Relaxed structures: Zn2GaAl3O8

One point defect at a time was put into Zn2GaAl3O8: Al vacancy; O interstitial. The perfect cell has 28 atoms. Its lattice was held, and the atoms relaxed.

A neutral Al vacancy in Zn2GaAl3O8 (R-3m), 28-atom cell, spin-polarized, relaxed in PBEsol (Quantum ESPRESSO):
{"group": "C2/m", "cell": {"a": 9.957, "b": 5.749, "c": 10.056, "beta": 109.27}, "sites": [["Al", "2b", 0, 0.5, 0], ["Al", "4e", 0.25, 0.25, 0], ["Al", "4f", 0.25, 0.25, 0.5], ["Ga", "4i", 0.2476, 0, 0.7482], ["O", "4i", 0.132, 0.5, 0.8951], ["O", "4i", 0.1428, 0.5, 0.385], ["O", "4i", 0.1441, 0, 0.8862], ["O", "4i", 0.1506, 0, 0.388], ["O", "8j", 0.1286, 0.2743, 0.1119], ["O", "8j", 0.1425, 0.2414, 0.6214], ["Zn", "4i", 0.0606, 0.5, 0.6872], ["Zn", "4i", 0.0622, 0, 0.1865]]}

A neutral O interstitial in Zn2GaAl3O8 (R-3m), 28-atom cell, relaxed in PBEsol (Quantum ESPRESSO):
29
Lattice="-5.7489 0 0 -2.8744 -4.9787 0 2.8744 -1.6596 9.4928" pbc="T T T"
O -5.79 -3.296 0.858
O -3.003 -3.133 0.955
O -4.276 -0.85 1.022
O -1.663 -0.812 0.955
Zn -2.963 -4.927 1.778
Ga -2.983 -1.597 2.243
Zn -5.452 -3.49 2.747
O -1.391 -2.516 2.778
O -5.735 -5.183 3.646
O -4.128 -2.399 3.646
O -2.923 -4.951 3.769
O -1.422 -2.498 4.205
Al -1.494 -5.775 4.757
Al -4.369 -5.741 4.835
Al -2.962 -3.303 4.835
O -4.271 -4.172 5.83
O -2.98 -1.599 5.774
O -1.656 -4.229 5.876
O -0.04 -1.43 5.876
Zn -0.106 -3.258 6.504
Ga -2.941 -4.94 7.129
Zn -2.964 -1.608 7.709
O -4.266 -5.678 8.372
O -1.649 -5.686 8.352
O -2.965 -3.424 8.372
O -0.095 -3.264 8.444
Al -2.953 -6.589 9.402
Al -1.519 -4.106 9.402
Al 1.349 -4.098 9.442
